Relaxed structures: Bi2O3

In Bi2O3, every Bi atom was replaced by Sc, Y or Sb. Each began in the structure of Bi2O3, and the atoms and the lattice relaxed within its symmetry.

Bi2O3 (P42/mcm), unstable to distortion according to a learned potential, relaxed in r2SCAN (VASP):
{"group": "P4_2/mcm", "cell": {"a": 5.463, "c": 5.65}, "sites": [["Bi", "4i", 0.263, 0.263, 0], ["O", "2d", 0.5, 0.5, 0.25], ["O", "4e", 0, 0.5, 0.25]]}

Bi2O3 (P42/mcm), unstable to distortion according to a learned potential, relaxed in PBEsol (VASP):
{"group": "P4_2/mcm", "cell": {"a": 5.444, "c": 5.645}, "sites": [["Bi", "4i", 0.2625, 0.2625, 0], ["O", "2d", 0.5, 0.5, 0.25], ["O", "4e", 0, 0.5, 0.25]]}

Bi2O3 (P42/mcm), unstable to distortion according to a learned potential, relaxed in LDA (CP2K):
{"group": "P4_2/mcm", "cell": {"a": 5.418, "c": 5.629}, "sites": [["Bi", "4i", 0.2599, 0.2599, 0], ["O", "2d", 0.5, 0.5, 0.25], ["O", "4e", 0, 0.5, 0.25]]}

Sc2O3 (P42/mcm), unstable to distortion according to a learned potential, relaxed in r2SCAN (VASP):
{"group": "P4_2/mcm", "cell": {"a": 5.017, "c": 5.243}, "sites": [["O", "2d", 0.5, 0.5, 0.25], ["O", "4e", 0, 0.5, 0.25], ["Sc", "4i", 0.2858, 0.2858, 0]]}

Sc2O3 (P42/mcm), unstable to distortion according to a learned potential, relaxed in PBEsol (VASP):
{"group": "P4_2/mcm", "cell": {"a": 4.983, "c": 5.209}, "sites": [["O", "2d", 0.5, 0.5, 0.25], ["O", "4e", 0, 0.5, 0.25], ["Sc", "4i", 0.2853, 0.2853, 0]]}

Sc2O3 (P42/mcm), unstable to distortion according to a learned potential, relaxed in LDA (CP2K):
{"group": "P4_2/mcm", "cell": {"a": 4.924, "c": 5.149}, "sites": [["O", "2d", 0.5, 0.5, 0.25], ["O", "4e", 0, 0.5, 0.25], ["Sc", "4i", 0.2846, 0.2846, 0]]}

Y2O3 (P42/mcm), unstable to distortion according to a learned potential, relaxed in r2SCAN (VASP):
{"group": "P4_2/mcm", "cell": {"a": 5.346, "c": 5.582}, "sites": [["O", "2d", 0.5, 0.5, 0.25], ["O", "4e", 0, 0.5, 0.25], ["Y", "4i", 0.2823, 0.2823, 0]]}

Y2O3 (P42/mcm), unstable to distortion according to a learned potential, relaxed in PBEsol (VASP):
{"group": "P4_2/mcm", "cell": {"a": 5.306, "c": 5.54}, "sites": [["O", "2d", 0.5, 0.5, 0.25], ["O", "4e", 0, 0.5, 0.25], ["Y", "4i", 0.2815, 0.2815, 0]]}

Y2O3 (P42/mcm), unstable to distortion according to a learned potential, relaxed in LDA (CP2K):
{"group": "P4_2/mcm", "cell": {"a": 5.248, "c": 5.48}, "sites": [["O", "2d", 0.5, 0.5, 0.25], ["O", "4e", 0, 0.5, 0.25], ["Y", "4i", 0.2805, 0.2805, 0]]}

Sb2O3 (P42/mcm), unstable to distortion according to a learned potential, relaxed in r2SCAN (VASP):
{"group": "P4_2/mcm", "cell": {"a": 5.225, "c": 5.365}, "sites": [["O", "2d", 0.5, 0.5, 0.25], ["O", "4e", 0, 0.5, 0.25], ["Sb", "4i", 0.2544, 0.2544, 0]]}

Sb2O3 (P42/mcm), unstable to distortion according to a learned potential, relaxed in PBEsol (VASP):
{"group": "P4_2/mcm", "cell": {"a": 5.218, "c": 5.379}, "sites": [["O", "2d", 0.5, 0.5, 0.25], ["O", "4e", 0, 0.5, 0.25], ["Sb", "4i", 0.254, 0.254, 0]]}

Sb2O3 (P42/mcm), unstable to distortion according to a learned potential, relaxed in LDA (CP2K):
{"group": "P4_2/mcm", "cell": {"a": 5.219, "c": 5.389}, "sites": [["O", "2d", 0.5, 0.5, 0.25], ["O", "4e", 0, 0.5, 0.25], ["Sb", "4i", 0.2527, 0.2527, 0]]}

Y2O3 (P42/mcm), held on the lattice of Bi2O3, relaxed in r2SCAN (VASP):
{"group": "P4_2/mcm", "cell": {"a": 5.463, "c": 5.65}, "sites": [["O", "2d", 0.5, 0.5, 0.25], ["O", "4e", 0, 0.5, 0.25], ["Y", "4i", 0.2854, 0.2854, 0]]}

Y2O3 (P42/mcm), held on the lattice of Bi2O3, relaxed in PBEsol (VASP):
{"group": "P4_2/mcm", "cell": {"a": 5.444, "c": 5.645}, "sites": [["O", "2d", 0.5, 0.5, 0.25], ["O", "4e", 0, 0.5, 0.25], ["Y", "4i", 0.2856, 0.2856, 0]]}

Y2O3 (P42/mcm), held on the lattice of Bi2O3, relaxed in LDA (CP2K):
{"group": "P4_2/mcm", "cell": {"a": 5.418, "c": 5.629}, "sites": [["O", "2d", 0.5, 0.5, 0.25], ["O", "4e", 0, 0.5, 0.25], ["Y", "4i", 0.2858, 0.2858, 0]]}
